Relaxed structures: SrCaNi4Sn2

One point defect at a time was put into SrCaNi4Sn2: Ca vacancy; Ni vacancy (7-fold site); Sr vacancy. The perfect cell has 32 atoms. Its lattice was held, and the atoms relaxed.

SrCaNi4Sn2 (P-6m2), relaxed in PBEsol:
{"group": "P-6m2", "cell": {"a": 4.314, "c": 9.989}, "sites": [["Ca", "1d", "1/3", "2/3", 0.5], ["Ni", "2g", 0, 0, 0.2937], ["Ni", "2h", "1/3", "2/3", 0.2248], ["Sn", "2i", "2/3", "1/3", 0.2599], ["Sr", "1a", 0, 0, 0]]}

A neutral Ca vacancy in SrCaNi4Sn2 (P-6m2), 32-atom cell, relaxed in r2SCAN:
{"group": "P-6m2", "cell": {"a": 8.669, "c": 10.141}, "sites": [["Ca", "3k", 0.5007, 0.0014, 0.5], ["Ni", "2g", 0, 0, 0.24], ["Ni", "2h", "1/3", "2/3", 0.2954], ["Ni", "6n", 0.0014, 0.5007, 0.227], ["Ni", "6n", 0.3357, 0.1678, 0.2854], ["Sn", "2i", "2/3", "1/3", 0.2567], ["Sn", "6n", 0.1663, 0.3327, 0.2642], ["Sr", "1c", "1/3", "2/3", 0], ["Sr", "3j", 0.3281, 0.164, 0]]}

A neutral Ca vacancy in SrCaNi4Sn2 (P-6m2), 32-atom cell, relaxed in PBEsol:
{"group": "P-6m2", "cell": {"a": 8.628, "c": 9.989}, "sites": [["Ca", "3k", 0.5023, 0.0047, 0.5], ["Ni", "2g", 0, 0, 0.2413], ["Ni", "2h", "1/3", "2/3", 0.2983], ["Ni", "6n", 0.0019, 0.501, 0.225], ["Ni", "6n", 0.336, 0.168, 0.2873], ["Sn", "2i", "2/3", "1/3", 0.254], ["Sn", "6n", 0.1663, 0.3325, 0.2664], ["Sr", "1c", "1/3", "2/3", 0], ["Sr", "3j", 0.3266, 0.1633, 0]]}

A neutral Ni vacancy (7-fold site) in SrCaNi4Sn2 (P-6m2), 32-atom cell, relaxed in r2SCAN:
{"group": "P3m1", "cell": {"a": 8.669, "c": 10.141}, "sites": [["Ca", "1a", 0, 0, 0.4873], ["Ca", "3d", 0.5001, 0.0001, 0.5001], ["Ni", "1a", 0, 0, 0.77], ["Ni", "1b", "1/3", "2/3", 0.2989], ["Ni", "1b", "1/3", "2/3", 0.7136], ["Ni", "3d", 0.0001, 0.5001, 0.7735], ["Ni", "3d", 0.0018, 0.5009, 0.2263], ["Ni", "3d", 0.3335, 0.1667, 0.7069], ["Ni", "3d", 0.3386, 0.1693, 0.2922], ["Sn", "1c", "2/3", "1/3", 0.2496], ["Sn", "1c", "2/3", "1/3", 0.7399], ["Sn", "3d", 0.164, 0.328, 0.2663], ["Sn", "3d", 0.1664, 0.3328, 0.7405], ["Sr", "1b", "1/3", "2/3", 0.006], ["Sr", "3d", 0.3362, 0.1681, 0.9976]]}

A neutral Ni vacancy (7-fold site) in SrCaNi4Sn2 (P-6m2), 32-atom cell, relaxed in PBEsol:
{"group": "P3m1", "cell": {"a": 8.628, "c": 9.989}, "sites": [["Ca", "1a", 0, 0, 0.488], ["Ca", "3d", 0.5002, 0.0004, 0.5001], ["Ni", "1a", 0, 0, 0.7709], ["Ni", "1b", "1/3", "2/3", 0.299], ["Ni", "1b", "1/3", "2/3", 0.7113], ["Ni", "3d", 0.0001, 0.5, 0.7755], ["Ni", "3d", 0.0023, 0.5012, 0.2246], ["Ni", "3d", 0.3334, 0.1667, 0.7051], ["Ni", "3d", 0.3385, 0.1693, 0.2944], ["Sn", "1c", "2/3", "1/3", 0.2501], ["Sn", "1c", "2/3", "1/3", 0.7401], ["Sn", "3d", 0.1636, 0.3272, 0.2662], ["Sn", "3d", 0.1665, 0.3329, 0.7399], ["Sr", "1b", "1/3", "2/3", 0.0053], ["Sr", "3d", 0.3364, 0.1682, 0.9977]]}

A neutral Sr vacancy in SrCaNi4Sn2 (P-6m2), 32-atom cell, relaxed in r2SCAN:
{"group": "P-6m2", "cell": {"a": 8.669, "c": 10.141}, "sites": [["Ca", "1f", "2/3", "1/3", 0.5], ["Ca", "3k", 0.1635, 0.3271, 0.5], ["Ni", "2g", 0, 0, 0.2774], ["Ni", "2i", "2/3", "1/3", 0.224], ["Ni", "6n", 0.1676, 0.3352, 0.2331], ["Ni", "6n", 0.5006, 0.0012, 0.2918], ["Sn", "2h", "1/3", "2/3", 0.2617], ["Sn", "6n", 0.3329, 0.1665, 0.2561], ["Sr", "3j", 0.0003, 0.5002, 0]]}

A neutral Sr vacancy in SrCaNi4Sn2 (P-6m2), 32-atom cell, relaxed in PBEsol:
{"group": "P-6m2", "cell": {"a": 8.628, "c": 9.989}, "sites": [["Ca", "1f", "2/3", "1/3", 0.5], ["Ca", "3k", 0.1624, 0.3248, 0.5], ["Ni", "2g", 0, 0, 0.2765], ["Ni", "2i", "2/3", "1/3", 0.2218], ["Ni", "6n", 0.1678, 0.3357, 0.2308], ["Ni", "6n", 0.5008, 0.0015, 0.2938], ["Sn", "2h", "1/3", "2/3", 0.2645], ["Sn", "6n", 0.3328, 0.1664, 0.2548], ["Sr", "3j", 0.0021, 0.501, 0]]}
